InCdBiBr2Cl4 (C2)

InCdBiBr2Cl4 was derived from TlCdSbCl6 (P312) by replacing Sb by Bi, then replacing Tl by In, then replacing 33.3% of the Cl by Br in an ordered pattern.

Structure relaxed by HSE06 in our DFT code. Relaxed separately: r2SCAN (our DFT code) and r2SCAN+SOC (our DFT code).

Computing times, on virtual CPUs of a shared AMD EPYC server
Method | k-points | One run
HSE06 (our DFT code) | 4×4×4 | 2 min on 2 CPUs
r2SCAN (our DFT code) | 4×4×4 | 85 s on 1 CPU
r2SCAN+SOC (our DFT code) | 4×4×4 | 1.9 min on 2 CPUs
DD-r2SCANH (VASP) | 3×3×2 | not given
One run is the wall time to compute the 9-atom cell from scratch, at fixed geometry with those k-points, plus any analysis of its bands, orbitals and charges, which differs between methods. One run of DD-r2SCANH (VASP) leaves out the run for its permittivity.

The formation energy's elemental references include the Br2 molecule.

The crystal is monoclinic, C2 (No. 5), with a = 7.138 Å, b = 12.197 Å, c = 7.121 Å, β = 92.2°. Its sites are Br 4c (0.301, 0.3175, 0.263); Cl 4c (0.140, 0.4936, 0.711), 4c (0.188, 0.1834, 0.707); Cd 2b (0, 0.3310, 1/2); Bi 2b (0, 0.6636, 1/2); In 2a (0, 0.0164, 0). Cd has 2 Br at 2.79 and 4 Cl at 2.66 Å; In has 2 Br at 3.41 and 4 Cl at 3.24 Å; Bi has 2 Br at 2.87 and 4 Cl at 2.73 Å.

At 0 K, HSE06 finds no imaginary vibration at the zone centre.

Band gap (eV): HSE06 gives 3.82, r2SCAN gives 3.07, r2SCAN+SOC gives 1.98
Formation energy (eV/atom): HSE06 gives −1.026, r2SCAN gives −1.131, r2SCAN+SOC gives −1.081
Volume per atom (Å³): HSE06 gives 34.42, r2SCAN gives 33.29, r2SCAN+SOC gives 33.23
Harmonic-mean electron mass (m_e): r2SCAN gives 0.994, r2SCAN+SOC gives 1.173
Harmonic-mean hole mass (m_e): r2SCAN gives 0.82, r2SCAN+SOC gives 0.80

In HSE06 the gap is indirect. The hybrid DD-r2SCANH in the program VASP disagrees on the band gap, giving 4.82 eV.